Relaxed structures: KNO2

In KNO2, every K atom was replaced by Na or Cs. Each began in the structure of KNO2, and the atoms and the lattice relaxed within its symmetry.

KNO2 (C2), relaxed in GAM (VASP):
{"group": "C2", "cell": {"a": 7.159, "b": 4.741, "c": 4.638, "beta": 107.77}, "sites": [["K", "2a", 0, 0.9994, 0], ["N", "2b", 0, 0.6139, 0.5], ["O", "4c", 0.0987, 0.4751, 0.7245]]}

KNO2 (C2), relaxed in LDA (GPAW):
{"group": "C2", "cell": {"a": 6.679, "b": 4.584, "c": 4.412, "beta": 104.46}, "sites": [["K", "2a", 0, 0.9946, 0], ["N", "2b", 0, 0.6184, 0.5], ["O", "4c", 0.0999, 0.4752, 0.7285]]}

KNO2 (C2), relaxed in r2SCAN (VASP):
{"group": "C2", "cell": {"a": 6.997, "b": 4.659, "c": 4.647, "beta": 106.92}, "sites": [["K", "2a", 0, 0.9947, 0], ["N", "2b", 0, 0.6187, 0.5], ["O", "4c", 0.0965, 0.475, 0.7261]]}

KNO2 (C2), relaxed in HSE06 (VASP):
{"group": "C2", "cell": {"a": 7.177, "b": 4.685, "c": 4.745, "beta": 108.83}, "sites": [["K", "2a", 0, 0.9976, 0], ["N", "2b", 0, 0.6158, 0.5], ["O", "4c", 0.0947, 0.475, 0.7245]]}

NaNO2 (C2), unstable to distortion according to a learned potential, relaxed in PBEsol (VASP):
{"group": "C2", "cell": {"a": 6.291, "b": 4.27, "c": 4.11, "beta": 104.17}, "sites": [["N", "2b", 0, 0.6218, 0.5], ["Na", "2a", 0, 0.0128, 0], ["O", "4c", 0.1191, 0.4644, 0.736]]}

NaNO2 (C2), unstable to distortion according to a learned potential, relaxed in GAM (VASP):
{"group": "C2", "cell": {"a": 6.401, "b": 4.33, "c": 4.188, "beta": 105.5}, "sites": [["N", "2b", 0, 0.6177, 0.5], ["Na", "2a", 0, 0.0165, 0], ["O", "4c", 0.1173, 0.4646, 0.7337]]}

NaNO2 (C2), unstable to distortion according to a learned potential, relaxed in r2SCAN (VASP) (doubtful: it relaxed to a cell whose proportions differ from the given one's by over 8%):
{"group": "C2", "cell": {"a": 6.076, "b": 4.048, "c": 4.372, "beta": 105.33}, "sites": [["N", "2b", 0, 0.6338, 0.5], ["Na", "2a", 0, 0.9935, 0], ["O", "4c", 0.1051, 0.468, 0.739]]}

NaNO2 (C2), unstable to distortion according to a learned potential, relaxed in HSE06 (VASP) (doubtful: it relaxed to a cell whose proportions differ from the given one's by over 8%):
{"group": "C2", "cell": {"a": 6.236, "b": 4.134, "c": 4.433, "beta": 106.97}, "sites": [["N", "2b", 0, 0.6271, 0.5], ["Na", "2a", 0, 0.0018, 0], ["O", "4c", 0.1042, 0.4673, 0.7369]]}

CsNO2 (C2), relaxed in GAM (VASP):
{"group": "C2", "cell": {"a": 8.104, "b": 5.263, "c": 5.119, "beta": 111.27}, "sites": [["Cs", "2a", 0, 0.0003, 0], ["N", "2b", 0, 0.6044, 0.5], ["O", "4c", 0.0883, 0.4794, 0.7131]]}

CsNO2 (C2), relaxed in LDA (GPAW):
{"group": "C2", "cell": {"a": 7.553, "b": 5.099, "c": 4.874, "beta": 108.55}, "sites": [["Cs", "2a", 0, 0.9952, 0], ["N", "2b", 0, 0.6086, 0.5], ["O", "4c", 0.0871, 0.4798, 0.7191]]}

CsNO2 (C2), relaxed in r2SCAN (VASP):
{"group": "C2", "cell": {"a": 7.958, "b": 5.22, "c": 5.107, "beta": 110.42}, "sites": [["Cs", "2a", 0, 0.9972, 0], ["N", "2b", 0, 0.6076, 0.5], ["O", "4c", 0.0859, 0.4793, 0.7149]]}

CsNO2 (C2), relaxed in HSE06 (VASP):
{"group": "C2", "cell": {"a": 8.152, "b": 5.207, "c": 5.189, "beta": 111.94}, "sites": [["Cs", "2a", 0, 0.9994, 0], ["N", "2b", 0, 0.6058, 0.5], ["O", "4c", 0.0865, 0.4791, 0.7123]]}
